Relaxed structures: Mn2SiGe

Films of Mn2SiGe with (001) faces were cut to different thicknesses. Each has the bulk's composition, and bare surfaces. The in-plane lattice was held at the bulk's, and all atoms relaxed.

The (001) surface of Mn2SiGe (P21), 4.6 Å film, spin-polarized, relaxed in PBE:
8
Lattice="4.6079 0 0 0 4.6097 0 0 0 16.7294" pbc="T T F"
Ge 2.756 1.59 6.699
Mn 1.812 3.892 6.879
Si 4.171 4.122 7.565
Mn 0.476 1.773 7.723
Mn 2.78 2.773 9.007
Si 1.867 0.424 9.165
Mn 4.116 0.654 9.85
Ge 0.452 2.956 10.031

The (001) surface of Mn2SiGe (P21), 9.2 Å film, spin-polarized, relaxed in PBE:
16
Lattice="4.6079 0 0 0 4.6097 0 0 0 21.3438" pbc="T T F"
Ge 2.986 0.654 6.384
Mn 0.619 1.498 6.685
Si 3.886 3.03 7.841
Mn 1.654 3.898 7.898
Si 1.633 1.529 8.802
Mn 4.003 0.611 8.85
Mn 2.941 2.877 10.083
Ge 0.708 3.804 10.245
Ge 3.012 0.679 11.099
Mn 0.637 1.606 11.261
Si 3.937 2.954 12.542
Mn 1.699 3.872 12.493
Mn 3.958 0.584 13.446
Si 1.582 1.452 13.502
Mn 2.923 2.985 14.658
Ge 0.682 3.828 14.96

The (001) surface of Mn2SiGe (P21), 13.8 Å film, spin-polarized, relaxed in PBE:
24
Lattice="4.6079 0 0 0 4.6097 0 0 0 25.9582" pbc="T T F"
Ge 2.969 0.669 6.384
Mn 0.606 1.5 6.691
Si 3.879 3.036 7.843
Mn 1.65 3.899 7.896
Mn 3.988 0.616 8.844
Si 1.622 1.529 8.806
Mn 2.939 2.869 10.097
Ge 0.703 3.816 10.239
Ge 3.038 0.667 11.113
Mn 0.645 1.623 11.238
Mn 1.705 3.884 12.47
Si 3.903 2.924 12.56
Si 1.599 1.495 13.398
Mn 4.009 0.535 13.488
Mn 2.949 2.796 14.721
Ge 0.734 3.752 14.845
Ge 3.007 0.603 15.719
Mn 0.635 1.55 15.861
Mn 1.684 3.803 17.115
Si 3.926 2.89 17.153
Mn 3.954 0.52 18.063
Si 1.575 1.384 18.115
Mn 2.91 2.919 19.268
Ge 0.665 3.75 19.574
